Monoclinic CoPd4Ni8 from first principles

The starting structure is a calculated one from the Alexandria database (agm006060130).

VASP relaxed the cell in PBEsol, with PBE PAW potentials (Co, Ni, Pd), a 450 eV cutoff, Gaussian smearing of 0.1 eV. That geometry also served for r2SCAN (VASP). A copy was also relaxed with the machine-learned potential MACE-MPA-0.

Computing times, on virtual CPUs of a shared Intel Xeon server
Method | k-points | One run
PBEsol (VASP) | 10×10×3 | not given
r2SCAN (VASP) | 10×10×3 | not given
MACE-MPA-0 | n/a | under 1 s on 1 CPU
PBEsol+DMFT (w2dynamics) | 10×10×4 | 35 min on 16 CPUs
One run is the wall time to compute the 13-atom cell from scratch, at fixed geometry with those k-points, plus any analysis of its bands, orbitals and charges, which differs between methods. DMFT's k-points and times are for primitive cells, which can have fewer atoms, and one run covers its bands and all the iterations of its loop.

The density of states is a broadened average over interpolated bands, and can be 20% or more from the value at the Fermi level itself. The spins were started parallel, and another order may lie lower.

Property | Method and value
Formation energy (eV/atom) | PBEsol gives 0.042, MACE-MPA-0 gives 0.043
Spin moment per atom (μB) | PBEsol gives 0.65, r2SCAN gives 0.72
Volume per atom (Å³) | PBEsol gives 11.79, MACE-MPA-0 gives 12.42
Bulk modulus (GPa) | MACE-MPA-0 gives 189
Density of states within 0.4 eV of E_F (states/eV per atom) | PBEsol gives 1.42, r2SCAN gives 1.11

It has no band gap in PBEsol, and the states at the Fermi level are mainly Ni d. Dynamical mean-field theory (PBEsol+DMFT in w2dynamics; U = 7.3 eV and J = 0.88 eV on Co d; U = 8.5 eV and J = 0.93 eV on Ni d; U = 5.1 eV and J = 0.7 eV on Pd d) describes the paramagnet at 600 K. Such results depend on U and J. The paramagnet is a metal whose carriers scatter off the localised d electrons of Co, so no mass enhancement is given. It has unscreened d moments of up to 1.7 μB.

At 0 K, MACE-MPA-0 finds no imaginary vibration in a supercell of 52 atoms. In PBEsol it is unstable against its elements.

The crystal is monoclinic, C2/m (No. 12), with a = 8.081 Å, b = 3.611 Å, c = 10.535 Å, β = 94.5°. Its sites are Co 2a (0, 0, 0); Ni 4i (0.077, 0, 0.7736), 4i (0.232, 0, 0.3028), 4i (0.308, 0, 0.0754), 4i (0.536, 0, 0.3785); Pd 4i (0.153, 0, 0.5441), 4i (0.615, 0, 0.1517).